Relaxed structures: GaAl4AsSb4

Films of GaAl4AsSb4 with (100) faces were cut to different thicknesses. Each has the bulk's composition, and bare surfaces. Indices refer to the conventional cell of the ordered crystal (Imm2). The in-plane lattice was held at the bulk's, and all atoms relaxed.

The (100) surface of GaAl4AsSb4 (Imm2), 4.3 Å film, relaxed in HSE06:
20
Lattice="6.0578 0 0 0 21.4744 0 0 0 15.1448" pbc="T T F"
Sb 4.294 2.16 6.1
Sb 4.294 19.314 6.1
Sb 4.305 6.536 6.22
Sb 4.305 14.938 6.22
As 4.303 10.737 6.555
Ga 3.184 0 7.137
Al 3.283 4.321 7.266
Al 3.283 17.153 7.266
Al 3.305 8.689 7.417
Al 3.305 12.786 7.417
Al 0.277 2.048 7.728
Al 0.277 19.426 7.728
Al 0.254 6.416 7.879
Al 0.254 15.058 7.879
Ga 0.155 10.737 8.008
As 1.274 0 8.59
Sb 1.276 4.201 8.925
Sb 1.276 17.274 8.925
Sb 1.265 8.577 9.045
Sb 1.265 12.897 9.045

The (100) surface of GaAl4AsSb4 (Imm2), 4.3 Å film, relaxed in PBEsol:
20
Lattice="6.0382 0 0 0 21.4308 0 0 0 15.1448" pbc="T T F"
Sb 4.268 2.149 6.114
Sb 4.268 19.282 6.114
Sb 4.276 6.517 6.2
Sb 4.276 14.914 6.2
As 4.29 10.715 6.515
Ga 3.178 0 7.179
Al 3.284 4.314 7.302
Al 3.284 17.117 7.302
Al 3.308 8.674 7.418
Al 3.308 12.757 7.418
Al 0.289 2.042 7.727
Al 0.289 19.389 7.727
Al 0.265 6.402 7.843
Al 0.265 15.029 7.843
Ga 0.159 10.715 7.966
As 1.271 0 8.629
Sb 1.257 4.199 8.944
Sb 1.257 17.232 8.944
Sb 1.249 8.567 9.031
Sb 1.249 12.864 9.031

The (100) surface of GaAl4AsSb4 (Imm2), 4.3 Å film, relaxed in r2SCAN:
20
Lattice="6.0588 0 0 0 21.4928 0 0 0 15.1448" pbc="T T F"
Sb 4.294 2.158 6.108
Sb 4.294 19.335 6.108
Sb 4.304 6.54 6.218
Sb 4.304 14.952 6.218
As 4.308 10.746 6.566
Ga 3.187 0 7.14
Al 3.281 4.324 7.266
Al 3.281 17.168 7.266
Al 3.308 8.698 7.411
Al 3.308 12.795 7.411
Al 0.278 2.049 7.734
Al 0.278 19.444 7.734
Al 0.251 6.422 7.879
Al 0.251 15.071 7.879
Ga 0.158 10.746 8.005
As 1.278 0 8.579
Sb 1.275 4.206 8.926
Sb 1.275 17.287 8.926
Sb 1.264 8.588 9.037
Sb 1.264 12.905 9.037

The (100) surface of GaAl4AsSb4 (Imm2), 6.4 Å film, relaxed in HSE06:
30
Lattice="6.0578 0 0 0 21.4744 0 0 0 17.2897" pbc="T T F"
Sb 4.589 6.528 6.197
Sb 4.589 14.947 6.197
Sb 4.557 2.102 6.25
Sb 4.557 19.372 6.25
As 4.54 10.737 6.394
Al 3.305 4.337 6.929
Al 3.298 8.72 6.932
Al 3.298 12.754 6.932
Al 3.305 17.138 6.929
Ga 3.145 0 6.993
As 1.286 0 8.645
Al 5.839 2.022 8.645
Sb 1.278 4.273 8.645
Al 5.754 6.455 8.645
Sb 1.267 8.635 8.645
Ga 5.652 10.737 8.645
Sb 1.267 12.84 8.645
Al 5.754 15.02 8.645
Sb 1.278 17.201 8.645
Al 5.839 19.453 8.645
Ga 3.145 0 10.297
Al 3.305 4.337 10.36
Al 3.298 8.72 10.358
Al 3.298 12.754 10.358
Al 3.305 17.138 10.36
As 4.54 10.737 10.895
Sb 4.557 2.102 11.04
Sb 4.557 19.372 11.04
Sb 4.589 6.528 11.093
Sb 4.589 14.947 11.093

The (100) surface of GaAl4AsSb4 (Imm2), 6.4 Å film, relaxed in PBEsol:
30
Lattice="6.0382 0 0 0 21.4308 0 0 0 17.2897" pbc="T T F"
Sb 4.555 2.094 6.245
Sb 4.577 6.517 6.184
Sb 4.577 14.914 6.184
Sb 4.555 19.337 6.245
As 4.541 10.715 6.392
Ga 3.154 0 7.014
Al 3.311 4.327 6.962
Al 3.294 8.703 6.957
Al 3.294 12.728 6.957
Al 3.311 17.104 6.962
As 1.288 0 8.645
Al 5.804 2.003 8.645
Sb 1.253 4.262 8.645
Al 5.695 6.439 8.645
Sb 1.24 8.618 8.645
Ga 5.604 10.715 8.645
Sb 1.24 12.813 8.645
Al 5.695 14.992 8.645
Sb 1.253 17.169 8.645
Al 5.804 19.428 8.645
Ga 3.154 0 10.275
Al 3.311 4.327 10.328
Al 3.294 8.703 10.333
Al 3.294 12.728 10.333
Al 3.311 17.104 10.328
As 4.541 10.715 10.898
Sb 4.555 2.094 11.044
Sb 4.555 19.337 11.044
Sb 4.577 6.517 11.106
Sb 4.577 14.914 11.106

The (100) surface of GaAl4AsSb4 (Imm2), 6.4 Å film, relaxed in r2SCAN:
30
Lattice="6.0588 0 0 0 21.4928 0 0 0 17.2897" pbc="T T F"
Sb 4.555 2.1 6.248
Sb 4.587 6.533 6.191
Sb 4.587 14.96 6.191
Sb 4.555 19.393 6.248
As 4.544 10.746 6.401
Al 3.303 4.339 6.921
Al 3.3 8.731 6.922
Al 3.3 12.762 6.922
Al 3.303 17.154 6.921
Ga 3.147 0 6.994
As 1.292 0 8.645
Al 5.843 2.018 8.645
Sb 1.279 4.276 8.645
Al 5.753 6.461 8.645
Sb 1.271 8.644 8.645
Ga 5.658 10.746 8.645
Sb 1.271 12.849 8.645
Al 5.753 15.031 8.645
Sb 1.279 17.217 8.645
Al 5.843 19.475 8.645
Ga 3.147 0 10.295
Al 3.303 4.339 10.369
Al 3.3 8.731 10.367
Al 3.3 12.762 10.367
Al 3.303 17.154 10.369
As 4.544 10.746 10.888
Sb 4.555 2.1 11.042
Sb 4.555 19.393 11.042
Sb 4.587 6.533 11.099
Sb 4.587 14.96 11.099

The (100) surface of GaAl4AsSb4 (Imm2), 8.6 Å film, relaxed in HSE06:
40
Lattice="6.0578 0 0 0 21.4744 0 0 0 19.4345" pbc="T T F"
Sb 4.537 2.101 6.168
Sb 4.589 6.549 6.165
Sb 4.589 14.925 6.165
Sb 4.537 19.373 6.168
As 4.582 10.737 6.477
Al 3.388 4.343 7.009
Al 3.388 17.131 7.009
Ga 3.205 0 7.067
Al 3.37 8.722 7.08
Al 3.37 12.752 7.08
Al 5.94 2.026 8.45
Al 5.883 6.451 8.505
Al 5.883 15.023 8.505
Al 5.94 19.448 8.45
As 1.336 0 8.664
Sb 1.357 4.26 8.682
Ga 5.766 10.737 8.654
Sb 1.357 17.214 8.682
Sb 1.353 8.634 8.77
Sb 1.353 12.84 8.77
Sb 4.382 2.103 10.665
Sb 4.382 19.371 10.665
Ga 2.737 0 10.781
Sb 4.386 6.477 10.752
As 4.365 10.737 10.77
Sb 4.386 14.997 10.752
Al 2.855 4.286 10.929
Al 2.855 17.189 10.929
Al 2.911 8.711 10.984
Al 2.911 12.763 10.984
Al 0.341 2.015 12.355
Al 0.36 6.394 12.426
Ga 0.176 10.737 12.368
Al 0.36 15.08 12.426
Al 0.341 19.46 12.355
As 1.553 0 12.957
Sb 1.56 4.188 13.269
Sb 1.508 8.636 13.266
Sb 1.508 12.839 13.266
Sb 1.56 17.286 13.269

The (100) surface of GaAl4AsSb4 (Imm2), 8.6 Å film, relaxed in PBEsol:
40
Lattice="6.0382 0 0 0 21.4308 0 0 0 19.4345" pbc="T T F"
Sb 4.521 2.091 6.167
Sb 4.578 6.538 6.155
Sb 4.578 14.893 6.155
Sb 4.521 19.34 6.167
As 4.586 10.715 6.474
Al 3.4 4.335 7.048
Al 3.4 17.095 7.048
Ga 3.207 0 7.096
Al 3.375 8.706 7.11
Al 3.375 12.725 7.11
Al 5.911 2.014 8.45
Al 5.847 6.438 8.501
Al 5.847 14.992 8.501
Al 5.911 19.416 8.45
As 1.331 0 8.675
Sb 1.339 4.25 8.689
Ga 5.738 10.715 8.656
Sb 1.339 17.181 8.689
Sb 1.337 8.618 8.777
Sb 1.337 12.813 8.777
Sb 4.356 2.097 10.658
Sb 4.358 6.466 10.745
Sb 4.358 14.965 10.745
Sb 4.356 19.334 10.658
Ga 2.719 0 10.779
As 4.351 10.715 10.76
Al 2.828 4.277 10.933
Al 2.828 17.154 10.933
Al 2.892 8.701 10.984
Al 2.892 12.73 10.984
Al 0.356 2.009 12.324
Ga 0.188 10.715 12.338
Al 0.356 19.421 12.324
Al 0.381 6.38 12.386
Al 0.381 15.051 12.386
As 1.567 0 12.96
Sb 1.559 4.178 13.279
Sb 1.502 8.625 13.267
Sb 1.502 12.806 13.267
Sb 1.559 17.253 13.279

The (100) surface of GaAl4AsSb4 (Imm2), 8.6 Å film, relaxed in r2SCAN:
40
Lattice="6.0588 0 0 0 21.4928 0 0 0 19.4345" pbc="T T F"
Sb 4.535 2.097 6.17
Sb 4.59 6.555 6.162
Sb 4.59 14.938 6.162
Sb 4.535 19.395 6.17
As 4.589 10.746 6.487
Al 3.384 4.346 6.991
Al 3.384 17.147 6.991
Ga 3.203 0 7.063
Al 3.369 8.734 7.064
Al 3.369 12.759 7.064
Al 5.943 2.024 8.455
Al 5.883 6.458 8.508
Al 5.883 15.035 8.508
Al 5.943 19.469 8.455
As 1.34 0 8.66
Sb 1.358 4.264 8.672
Ga 5.769 10.746 8.66
Sb 1.358 17.229 8.672
Sb 1.354 8.644 8.759
Sb 1.354 12.849 8.759
Sb 4.384 2.102 10.676
Sb 4.384 19.391 10.676
Ga 2.74 0 10.774
Sb 4.387 6.483 10.763
As 4.369 10.746 10.774
Sb 4.387 15.01 10.763
Al 2.853 4.288 10.927
Al 2.853 17.205 10.927
Al 2.914 8.723 10.979
Al 2.914 12.77 10.979
Al 0.34 2.012 12.371
Al 0.355 6.4 12.443
Ga 0.173 10.746 12.371
Al 0.355 15.092 12.443
Al 0.34 19.48 12.371
As 1.56 0 12.947
Sb 1.561 4.191 13.273
Sb 1.506 8.649 13.265
Sb 1.506 12.844 13.265
Sb 1.561 17.301 13.273
